Computed properties of Sc6InYN8 (R3m)

This crystal was modelled from Sc6InAlN8 (R3m; itself made from ScN by substitution) by replacing Al by Y.

We optimised the atoms and lattice with plane-wave r2SCAN in our DFT code, keeping the symmetry. We then ran the hybrid HSE06 (our DFT code) on the result.

Computing times, on virtual CPUs of a shared AMD EPYC server
Method | k-points | One run
r2SCAN (our DFT code) | 9×9×9 | 1.7 min on 2 CPUs
SCAN (VASP) | 9×9×9 | not given
TASK (VASP) | 9×9×9 | not given
HSE06 (our DFT code) | 5×5×5 | 77 s on 4 CPUs
RS-DDH (our DFT code) | 5×5×5 | 83 s on 4 CPUs
One run is the wall time to compute the 16-atom cell from scratch, at fixed geometry with those k-points, plus any analysis of its bands, orbitals and charges, which differs between methods. One run of RS-DDH (our DFT code) leaves out the run for its permittivity.

For the thermal conductivity, force constants were fitted to randomly displaced supercells, with k-meshes of their own, for the phonons' Boltzmann equation with three-phonon, four-phonon and isotope scattering. The crystal is perfect, ordered and at its 0 K volume, and conduction and scattering by electrons are left out. With r2SCAN or PBEsol, half of about 90 measured crystals came within a fifth and nine in ten within a factor of 2, not counting the softest and most anharmonic, for which no value is given. Heat that tunnels between modes is added, by Wigner's formula. A random alloy can conduct several times less than an ordered one, and tens of times less if its masses differ widely. A learned potential lacks long-range dipole forces, and is typically 10 to 25% from DFT.

Band gap (eV): r2SCAN gives 0.61, HSE06 gives 1.20
Formation energy (eV/atom): r2SCAN gives −1.852
Volume per atom (Å³): r2SCAN gives 11.93
Mean lattice thermal conductivity at 300 K (W/(m K)): r2SCAN gives 12.5

In r2SCAN the gap is indirect; the valence edge is mainly N p; the conduction edge is mainly Sc d. Local-orbital PBEsol in the program SIESTA disagrees on the band gap, giving 0.15 eV. PBEsol in our DFT code disagrees on the band gap, giving 0.15 eV.

At 0 K, r2SCAN finds no imaginary vibration at the zone centre.

The crystal is trigonal (R3m). Its primitive cell in POSCAR format:
Sc6InYN8
1.0
1.6184 2.8031 0
-1.6184 2.8031 0
0 -1.8687 21.0446
N Y Sc In
8 1 6 1
Direct
0.6866 0.6866 0.0597
0.0608 0.0608 0.1823
0.4349 0.4349 0.3048
0.8144 0.8144 0.4433
0.188 0.188 0.564
0.5647 0.5647 0.694
0.9382 0.9382 0.8147
0.3124 0.3124 0.9372
0.1247 0.1247 0.3741
0.9995 0.9995 0.9985
0.3737 0.3737 0.121
0.7478 0.7478 0.2434
0.5016 0.5016 0.5049
0.251 0.251 0.7531
0.6253 0.6253 0.8759
0.8763 0.8763 0.629